Monoclinic Li6S2HI from first principles

The starting structure is that of Ag3SI (R32), with half of the I replaced by H and Ag replaced by Li in one ordered arrangement.

The geometry is from PBEsol (GPAW, 450 eV cutoff) under symmetry constraints. Single-point runs followed with the hybrid HSE06@PBE (GPAW). Values from the machine-learned potential MACE-MPA-0 follow a separate relaxation.

Computing times, on virtual CPUs of a shared server
Method | k-points | One run
PBEsol (GPAW) | 6×6×3 | 40 s on 2 CPUs
r2SCAN+D4 (VASP) | 6×6×3 | not given
HSE06@PBE (GPAW) | 4×4×2 | 52 s on 2 CPUs
MACE-MPA-0 | n/a | under 1 s on 1 CPU
One run is the wall time to compute the 10-atom cell from scratch, at fixed geometry with those k-points, plus any analysis of its bands, orbitals and charges, which differs between methods.

A machine-learned potential finds that this structure, once disturbed, distorts and gains at least 15 meV per atom. Spin-orbit coupling is left out of the properties listed below, though the crystal holds I. The formation energy's elemental references include the I2 molecule and the S8 molecule.

The crystal is monoclinic (C2). Its primitive cell in fractional coordinates:
a, b, c = 4.495, 4.495, 9.033 Å; α, β, γ = 85.33°, 85.33°, 84.32°
H 0.4995 0.5005 0.5
Li 0.0037 0.4576 0.2081
Li 0.9984 0.0016 0
Li 0.5424 0.9963 0.7919
Li 0.1916 0.5477 0.6484
Li 0.8041 0.1959 0.5
Li 0.4523 0.8084 0.3516
S 0.0482 0.0461 0.7228
S 0.9539 0.9518 0.2772
I 0.5061 0.4939 0

Property | PBEsol | HSE06@PBE | MACE-MPA-0
Band gap (eV) | 2.94 | 4.02 | n/a
Formation energy (eV/atom) | −1.034 | n/a | −1.026
Volume per atom (Å³) | 18.05 | n/a | 18.40
Bulk modulus (GPa) | n/a | n/a | 27

In PBEsol the gap is indirect; the valence edge is mainly S p.

At 0 K, PBEsol finds no imaginary vibration at the zone centre, though MACE-MPA-0 finds it unstable, with imaginary vibration in a supercell of 40 atoms (down to 34i cm⁻¹).